Ba3OSe2 (P-3m1)

This crystal was modelled from Ba3OS2 (P-3m1) by replacing S by Se.

VASP relaxed the cell in HSE06, with PBE PAW potentials (O, Se, Ba_sv_GW), a 520 eV cutoff, Gaussian smearing of 0.02 eV, 25% exact exchange screened at 0.2 1/Å, and energies, forces and stresses corrected to twice the k-points along each axis by r2SCAN's change. A copy was also relaxed with r2SCAN (VASP), the machine-learned potential MACE-MPA-0 and OFR2 (VASP).

Computing times, on virtual CPUs of a shared Intel Xeon server
Method | k-points | One run
HSE06 (VASP) | 5×5×2 | 7.1 min on 16 CPUs
r2SCAN (VASP) | 7×7×3 | 3.8 min on 1 CPU
OFR2 (VASP) | 7×7×3 | 2.8 min on 1 CPU
r2SCAN0 (VASP) | 4×4×1 | 3.8 min on 1 CPU
HSE06+BSE (VASP) | 7×7×3 | 15 min on 16 CPUs
MACE-MPA-0 | n/a | under 1 s on 1 CPU
One run is the wall time to compute the 6-atom cell from scratch, at fixed geometry with those k-points, plus any analysis of its bands, orbitals and charges, which differs between methods. Semilocal runs correct the energies, forces and stresses of HSE06 (VASP) for a coarse k-mesh, and a single run's time leaves them out. The time of a method with +BSE in its name includes its semilocal bands and screening, but not the run whose gap it borrows.

OFR2 is an orbital-free form of r2SCAN, made for metals, which takes the density's Laplacian in place of the kinetic energy density. OFR2 typically makes a semiconductor's gap 1.0 eV too narrow.

The crystal is trigonal (P-3m1). Its primitive cell in extended XYZ format, in Å:
6
Lattice="4.3925 0 0 -2.1962 3.804 0 0 0 10.9642" pbc="T T T"
O 0 0 5.482
Se 0 2.536 8.948
Se 2.196 1.268 2.016
Ba 0 0 0
Ba 0 2.536 4.03
Ba 2.196 1.268 6.934

At 0 K, PBEsol in the program Quantum ESPRESSO finds no imaginary vibration at the zone centre.

Property | HSE06 | r2SCAN | MACE-MPA-0 | OFR2
Band gap (eV) | 2.74 | 2.21 | n/a | 1.91
Formation energy (eV/atom) | −2.285 | −2.412 | −2.130 | −2.258
Volume per atom (Å³) | 30.53 | 30.71 | 31.54 | 29.56
Bulk modulus (GPa) | n/a | n/a | 39 | n/a
Harmonic-mean electron mass (m_e) | n/a | 0.453 | n/a | 0.448
Harmonic-mean hole mass (m_e) | n/a | 0.61 | n/a | 0.59
Shear modulus (GPa) | n/a | n/a | 15 | n/a

In HSE06 the gap is indirect; the valence edge is mainly Se p. r2SCAN0 typically makes a semiconductor's gap 0.7 eV too wide. The hybrid r2SCAN0 in the program VASP disagrees on the band gap, giving 3.61 eV. Excitons were added by the Bethe-Salpeter equation (HSE06+BSE, in VASP), on r2SCAN bands moved rigidly to the gap of HSE06. The equation's k-mesh and limited bands can put its refractive index 5% off, or 10% near the absorption edge. HSE06's gap is often 1 to 3 eV too narrow in a wide-gap crystal, and about 1 eV in a thin film, which puts the excitons too low by as much, and an index up to 15% too high. In HSE06+BSE, the mean refractive index at 589 nm is 2.57.